Computed properties of Li3TaTe4 (Pm-3m)

Li3TaTe4 was derived from Ag3SbTe4 (Pm-3m) by replacing Ag by Li, then replacing Sb by Ta.

How was it computed?
PBEsol: plane-wave DFT (Quantum ESPRESSO), gave the structure
PET-OMat-S: machine-learned potential, relaxed for itself
LAK: meta-GGA DFT (VASP), at the PBEsol geometry

Computing times, on virtual CPUs of a shared server
Method | k-points | One run
PBEsol (Quantum ESPRESSO) | 7×7×7 | 97 s on 4 CPUs
LAK (VASP) | 7×7×7 | not given
PET-OMat-S | n/a | under 1 s on 1 CPU
One run is the wall time to compute the 8-atom cell from scratch, at fixed geometry with those k-points, plus any analysis of its bands, orbitals and charges, which differs between methods.

A machine-learned potential finds that this structure, once disturbed, distorts and gains at least 870 meV per atom. The density of states is a broadened average over interpolated bands, and can be 20% or more from the value at the Fermi level itself.

Where are the atoms?
data_Li3TaTe4
_symmetry_space_group_name_H-M 'Pm-3m'
_symmetry_Int_Tables_number 221
_cell_length_a 5.836
_cell_length_b 5.836
_cell_length_c 5.836
_cell_angle_alpha 90
_cell_angle_beta 90
_cell_angle_gamma 90
loop_
_atom_site_label
_atom_site_fract_x
_atom_site_fract_y
_atom_site_fract_z
Li1 0 0.5 0.5
Ta1 0.5 0.5 0.5
Te1 0 0 0.5
Te2 0 0 0

What is known of its stability?
At 0 K, PET-OMat-S finds it unstable, with imaginary vibration at the zone centre (down to 43i cm⁻¹). In PBEsol it is unstable against its elements.

What does the calculation predict?
Property | Method and value
Formation energy (eV/atom) | PBEsol gives 0.420, PET-OMat-S gives 0.312
Volume per atom (Å³) | PBEsol gives 24.85, PET-OMat-S gives 26.41
Density of states at E_F (states/eV per atom) | PBEsol gives 0.99, LAK gives 0.62

It has no band gap in PBEsol, and the states at the Fermi level are mainly Ta d.